Relaxed structures: Mn2FeNi

Biaxial strain was applied to Mn2FeNi in the (001) plane. Positive strain is tensile. Indices refer to the conventional cell of the ordered crystal (P2/m). On the hexagonal axes of the simpler crystal in which Fe and Ni aren't told apart, (001) is of the type {0001}. The atoms and the rest of the lattice relaxed, so that the only stress is the imposed one.

Mn2FeNi (P2/m), spin-polarized, relaxed in PBE (GPAW) (doubtful):
{"group": "P2/m", "cell": {"a": 4.367, "b": 2.525, "c": 4.378, "beta": 110.05}, "sites": [["Fe", "1e", 0.5, 0.5, 0], ["Mn", "1f", 0, 0.5, 0.5], ["Mn", "1g", 0.5, 0, 0.5], ["Ni", "1a", 0, 0, 0]]}

Mn2FeNi (P2/m), spin-polarized, relaxed in r2SCAN (VASP) (doubtful):
{"group": "P2/m", "cell": {"a": 4.508, "b": 2.66, "c": 4.621, "beta": 109.65}, "sites": [["Fe", "1f", 0, 0.5, 0.5], ["Mn", "1e", 0.5, 0.5, 0], ["Mn", "1g", 0.5, 0, 0.5], ["Ni", "1a", 0, 0, 0]]}

Mn2FeNi (P2/m), -1.6% biaxial strain in the (001) plane, spin-polarized, relaxed in PBE (GPAW) (doubtful):
{"group": "P2/m", "cell": {"a": 4.298, "b": 2.485, "c": 4.387, "beta": 109.63}, "sites": [["Fe", "1e", 0.5, 0.5, 0], ["Mn", "1f", 0, 0.5, 0.5], ["Mn", "1g", 0.5, 0, 0.5], ["Ni", "1a", 0, 0, 0]]}

Mn2FeNi (P2/m), -0.8% biaxial strain in the (001) plane, spin-polarized, relaxed in PBE (GPAW) (doubtful):
{"group": "P2/m", "cell": {"a": 4.333, "b": 2.505, "c": 4.383, "beta": 109.85}, "sites": [["Fe", "1e", 0.5, 0.5, 0], ["Mn", "1f", 0, 0.5, 0.5], ["Mn", "1g", 0.5, 0, 0.5], ["Ni", "1a", 0, 0, 0]]}

Mn2FeNi (P2/m), +0.8% biaxial strain in the (001) plane, spin-polarized, relaxed in PBE (GPAW) (doubtful):
{"group": "P2/m", "cell": {"a": 4.374, "b": 2.545, "c": 4.403, "beta": 110.25}, "sites": [["Fe", "1f", 0, 0.5, 0.5], ["Mn", "1e", 0.5, 0.5, 0], ["Mn", "1g", 0.5, 0, 0.5], ["Ni", "1a", 0, 0, 0]]}

Mn2FeNi (P2/m), +0.8% biaxial strain in the (001) plane, spin-polarized, relaxed in r2SCAN (VASP) (doubtful):
{"group": "P2/m", "cell": {"a": 4.508, "b": 2.678, "c": 4.663, "beta": 110.05}, "sites": [["Fe", "1f", 0, 0.5, 0.5], ["Mn", "1e", 0.5, 0.5, 0], ["Mn", "1g", 0.5, 0, 0.5], ["Ni", "1a", 0, 0, 0]]}
